Computed properties of TaTiNbMo3 (P2/m)

This crystal was derived from Ta2NbMo3 (C2/m; itself made from Mo by substitution) by making a 1 + 1 superlattice of Ta and Ti (010) planes (on the ordered crystal's own axes).

Method
The geometry is from r2SCAN (VASP, 450 eV cutoff) under symmetry constraints. Values from PBEsol (VASP) and the machine-learned potential PET-MAD-S 1.6 follow a separate relaxation.

Computing times, on virtual CPUs of a shared Intel Xeon server
Method | k-points | One run
r2SCAN (VASP) | 10×5×3 | not given
r2SCAN (GPAW) | 10×5×3 | 6.9 min on 8 CPUs
PBEsol (VASP) | 10×5×3 | not given
v2-sregTM (VASP) | 10×5×3 | not given
PET-MAD-S 1.6 | n/a | under 1 s on 1 CPU
One run is the wall time to compute the 12-atom cell from scratch, at fixed geometry with those k-points, plus any analysis of its bands, orbitals and charges, which differs between methods.

The density of states is a broadened average over interpolated bands, and can be 20% or more from the value at the Fermi level itself.

Structure
The crystal is monoclinic (P2/m). Its primitive cell in extended XYZ format, in Å:
12
Lattice="0 0 -3.1966 1.9703 -6.1574 0 -10.039 -0.0188 0" pbc="T T T"
Nb 0.985 -3.079 0
Nb -5.02 -0.009 -1.598
Mo 0 0 0
Mo -4.034 -3.088 -1.598
Mo -5.046 -5.097 0
Mo -1.019 -2.006 -1.598
Mo -3.023 -1.079 0
Mo -7.05 -4.17 -1.598
Ti -2.075 -4.019 0
Ti -5.994 -2.157 0
Ta -8.037 -0.987 -1.598
Ta -0.032 -5.189 -1.598

Properties
Property | r2SCAN | PBEsol | PET-MAD-S 1.6
Formation energy (eV/atom) | −0.081 | −0.089 | −0.104
Volume per atom (Å³) | 16.48 | 16.05 | 16.60
Bulk modulus (GPa) | n/a | n/a | 157
Density of states within 0.4 eV of E_F (states/eV per atom) | 0.94 | 0.95 | n/a

It has no band gap in r2SCAN.

Stability
At 0 K, PET-MAD-S 1.6 finds no imaginary vibration in a supercell of 24 atoms.